Relaxed structures: BaSF6

In BaSF6, every Ba atom was replaced by Ca or Sr. Each began in the structure of BaSF6, and the atoms and the lattice relaxed within its symmetry.

BaSF6 (C2), relaxed in PBEsol (doubtful):
{"group": "C2", "cell": {"a": 6.802, "b": 6.557, "c": 6.227, "beta": 111.87}, "sites": [["Ba", "2a", 0, 0.9961, 0], ["F", "4c", 0.0585, 0.3518, 0.6993], ["F", "4c", 0.1579, 0.7111, 0.8474], ["F", "4c", 0.2405, 0.0036, 0.484], ["S", "2b", 0, 0.5246, 0.5]]}

SrSF6 (C2), held on the lattice of BaSF6, relaxed in PBEsol (doubtful):
{"group": "C2", "cell": {"a": 6.813, "b": 6.544, "c": 6.235, "beta": 111.97}, "sites": [["F", "4c", 0.0392, 0.3601, 0.6981], ["F", "4c", 0.1812, 0.712, 0.8813], ["F", "4c", 0.2325, 0.003, 0.4519], ["S", "2b", 0, 0.5248, 0.5], ["Sr", "2a", 0, 0.9787, 0]]}
